Trigonal RhCuAl2 from first principles

This crystal was derived from AgCuAl2 (P3m1; itself made from Ag by substitution) by replacing Ag by Rh.

The geometry is from PBEsol (420 eV cutoff) under symmetry constraints. Values from the machine-learned potential PET-MAD-S 1.6 follow a separate relaxation.

Computing times, on virtual CPUs of a shared Intel Xeon (Granite Rapids) server
Method | k-points | Work | Runs | Total CPU time
PBEsol | 15×15×5 | 5 cells of 4 atoms, relaxed, some with phonons, elastic constants, plasma energy and resistivity | 185 | 17 h
r2SCAN | 15×15×5 | 5 cells of 4 atoms, relaxed, some with phonons, elastic constants and plasma energy | 108 | 5.1 h
PET-MAD-S 1.6 | n/a | 5 cells of 4 atoms, relaxed, some with phonons and elastic constants | 161 | 1.3 min
This crystal was computed as one of a series. A total includes any relaxation, mostly from another method's geometry, and further runs for band edges, spin states, other properties or references, whose cells and meshes can differ.

The plasma energy is the unscreened one, from the bands' slopes on the Fermi surface, which was sampled on a fine grid of its own, and not on the k-mesh. It is not the plasmon's energy, which is shifted by transitions between bands. Among metals that have been measured, Drude fits to optical data mostly come within 10% of such values for simple and noble metals. They are up to about 40% lower for transition metals and their compounds, and lower still for strongly correlated ones. The mean over directions is a root mean square. The resistivity is only the part that phonons cause in a perfect, ordered crystal, by the Boltzmann equation with harmonic phonons and no thermal expansion. In tests, half of 39 compounds measured 1.2 to 2 times PBEsol's, in part from their defects. A third measured more, carbides often several times as much, and a few somewhat less. The mean over directions is the inverse of the mean conductivity, and is near a polycrystal's value.

data_RhCuAl2
_symmetry_space_group_name_H-M 'P3m1'
_symmetry_Int_Tables_number 156
_cell_length_a 2.796
_cell_length_b 2.796
_cell_length_c 8.213
_cell_angle_alpha 90
_cell_angle_beta 90
_cell_angle_gamma 120
loop_
_atom_site_label
_atom_site_fract_x
_atom_site_fract_y
_atom_site_fract_z
Al1 0 0 0.4834
Al2 0.6667 0.3333 0.7635
Cu1 0 0 0.9993
Rh1 0.3333 0.6667 0.2538

Formation energy (eV/atom): PBEsol gives −0.204, PET-MAD-S 1.6 gives −0.230
Volume per atom (Å³): PBEsol gives 13.90, PET-MAD-S 1.6 gives 13.96
Resistivity from phonons at 300 K (mean over directions), in μΩ cm: PBEsol gives 11.2
Drude plasma energy (mean over directions), in eV: PBEsol gives 6.31

It has no band gap in PBEsol.

At 0 K, PBEsol finds no imaginary vibration in a supercell of 72 atoms.